Relaxed structures: Al2Cu

Films of Al2Cu with (111) faces were cut to different thicknesses. Each has the bulk's composition, and bare surfaces. The in-plane lattice was held at the bulk's, and all atoms relaxed.

The (111) surface of Al2Cu (Fm-3m), 6.6 Å film, relaxed in r2SCAN (VASP):
6
Lattice="4.0532 0 0 -2.0266 3.5102 0 0 0 17.9632" pbc="T T F"
Al 0 2.34 6.691
Cu 2.027 1.17 7.317
Al 0 0 8.133
Al 2.027 1.17 9.83
Cu 0 0 10.646
Al 0 2.34 11.272

The (111) surface of Al2Cu (Fm-3m), 6.6 Å film, relaxed in PBEsol (VASP):
6
Lattice="4.0512 0 0 -2.0256 3.5084 0 0 0 17.9632" pbc="T T F"
Al 0 2.339 6.668
Cu 2.026 1.169 7.31
Al 0 0 8.146
Al 2.026 1.169 9.817
Cu 0 0 10.653
Al 0 2.339 11.295

The (111) surface of Al2Cu (Fm-3m), 9.9 Å film, relaxed in r2SCAN (VASP):
9
Lattice="4.0532 0 0 -2.0266 3.5102 0 0 0 21.272" pbc="T T F"
Al 0 2.34 6.687
Cu 2.027 1.17 7.325
Al 0 0 8.128
Al 2.027 1.17 9.805
Cu 0 0 10.636
Al 0 2.34 11.467
Al 0 0 13.144
Cu 0 2.34 13.947
Al 2.027 1.17 14.585

The (111) surface of Al2Cu (Fm-3m), 9.9 Å film, relaxed in PBEsol (VASP):
9
Lattice="4.0512 0 0 -2.0256 3.5084 0 0 0 21.272" pbc="T T F"
Al 0 2.339 6.663
Cu 2.026 1.169 7.313
Al 0 0 8.136
Al 2.026 1.169 9.795
Cu 0 0 10.636
Al 0 2.339 11.477
Al 0 0 13.136
Cu 0 2.339 13.959
Al 2.026 1.169 14.609

The (111) surface of Al2Cu (Fm-3m), 13.2 Å film, relaxed in r2SCAN (VASP):
12
Lattice="4.0532 0 0 -2.0266 3.5102 0 0 0 24.5807" pbc="T T F"
Al 0 2.34 6.691
Cu 2.027 1.17 7.33
Al 0 0 8.121
Al 2.027 1.17 9.792
Cu 0 0 10.65
Al 0 2.34 11.446
Al 0 0 13.135
Cu 0 2.34 13.931
Al 2.027 1.17 14.788
Al 0 2.34 16.46
Cu 2.027 1.17 17.25
Al 0 0 17.89

The (111) surface of Al2Cu (Fm-3m), 13.2 Å film, relaxed in PBEsol (VASP):
12
Lattice="4.0512 0 0 -2.0256 3.5084 0 0 0 24.5807" pbc="T T F"
Al 0 2.339 6.669
Cu 2.026 1.169 7.321
Al 0 0 8.129
Al 2.026 1.169 9.787
Cu 0 0 10.649
Al 0 2.339 11.448
Al 0 0 13.133
Cu 0 2.339 13.932
Al 2.026 1.169 14.794
Al 0 2.339 16.452
Cu 2.026 1.169 17.26
Al 0 0 17.912

The (111) surface of Al2Cu (Fm-3m), 16.5 Å film, relaxed in r2SCAN (VASP):
15
Lattice="4.0532 0 0 -2.0266 3.5102 0 0 0 27.8895" pbc="T T F"
Al 0 2.34 6.613
Cu 2.027 1.17 7.283
Al 0 0 8.113
Al 2.027 1.17 9.763
Cu 0 0 10.632
Al 0 2.34 11.438
Al 0 0 13.115
Cu 0 2.34 13.945
Al 2.027 1.17 14.774
Al 0 2.34 16.451
Cu 2.027 1.17 17.258
Al 0 0 18.127
Al 2.027 1.17 19.776
Cu 0 0 20.607
Al 0 2.34 21.276

The (111) surface of Al2Cu (Fm-3m), 16.5 Å film, relaxed in PBEsol (VASP):
15
Lattice="4.0512 0 0 -2.0256 3.5084 0 0 0 27.8895" pbc="T T F"
Al 0 2.339 6.599
Cu 2.026 1.169 7.278
Al 0 0 8.121
Al 2.026 1.169 9.761
Cu 0 0 10.633
Al 0 2.339 11.44
Al 0 0 13.116
Cu 0 2.339 13.945
Al 2.026 1.169 14.773
Al 0 2.339 16.449
Cu 2.026 1.169 17.256
Al 0 0 18.129
Al 2.026 1.169 19.768
Cu 0 0 20.612
Al 0 2.339 21.291
